NbW3S7Te (P3m1)

The starting structure is that of WS2 (P6_3/mmc), with 1/4 of the W replaced by Nb and 1/8 of the S replaced by Te in one ordered arrangement.

r2SCAN+D3(BJ): meta-GGA DFT (our DFT code), gave the structure
rVV10: plane-wave DFT (our DFT code), relaxed for itself
SCAN+rVV10: meta-GGA DFT (VASP), relaxed for itself

Computing times, on virtual CPUs of a shared AMD EPYC server
Method | k-points | One run
r2SCAN+D3(BJ) (our DFT code) | 11×11×1 | 75 s on 1 CPU
r2SCAN+D3(BJ) (VASP) | 11×11×1 | not given
rVV10 (our DFT code) | 11×11×1 | 50 s on 1 CPU
r2SCAN+D3(BJ)+SOC (VASP) | 11×11×1 | not given
r2SCAN (VASP) | 11×11×1 | not given
SCAN+rVV10 (VASP) | 11×11×1 | not given
HSE06+D3(BJ) (VASP) | 10×10×1 | not given
HSE06+D3(BJ) (our DFT code) | 10×10×1 | 2.2 min on 4 CPUs
PBEsol+DMFT (w2dynamics) | 12×12×2 | not given
One run is the wall time to compute the 12-atom cell from scratch, at fixed geometry with those k-points, plus any analysis of its bands, orbitals and charges, which differs between methods. HSE06+D3(BJ) (VASP) takes its exact exchange from every second k-point along each axis. DMFT's k-points and times are for primitive cells, which can have fewer atoms, and one run covers its bands and all the iterations of its loop.

The formation energy's elemental references include the S8 molecule. SCAN+rVV10 is the meta-GGA SCAN with nonlocal correlation for dispersion forces. The density of states is a broadened average over interpolated bands, and can be 20% or more from the value at the Fermi level itself.

The crystal is trigonal (P3m1). Its primitive cell in fractional coordinates:
a, b, c = 3.249, 3.249, 25.09 Å; α, β, γ = 90°, 90°, 120°
S 0.3333 0.6667 0.3161
S 0.6667 0.3333 0.0715
S 0.3333 0.6667 0.4383
S 0.6667 0.3333 0.1938
S 0.3333 0.6667 0.8033
S 0.6667 0.3333 0.5583
S 0.6667 0.3333 0.6842
Nb 0.3333 0.6667 0.6213
Te 0.3333 0.6667 0.9404
W 0.3333 0.6667 0.1326
W 0.6667 0.3333 0.3772
W 0.6667 0.3333 0.863

Method | Formation energy (eV/atom) | Volume per atom (Å³) | Density of states within 0.4 eV of E_F (states/eV per atom)
r2SCAN+D3(BJ) | −0.915 | 19.12 | 0.21
rVV10 | −0.814 | 19.81 | 0.24
SCAN+rVV10 | −0.838 | 19.18 | 0.22

It has no band gap in r2SCAN+D3(BJ), and the states at the Fermi level are mainly Nb d and S p. It has none in HSE06+D3(BJ) either. The tight-binding model GFN1-xTB disagrees on the volume per atom, giving 17.09 Å³. Dynamical mean-field theory (PBEsol+DMFT in w2dynamics; U = 3 eV and J = 0.48 eV on Nb d; a static U of 3 eV on S p and 2 eV on Te p) describes the paramagnet at 600 K. Such results depend on U and J, and some true Mott insulators stay metals. The paramagnet is a Fermi liquid. It has a mass enhancement of 1.1 and no large unscreened d moment.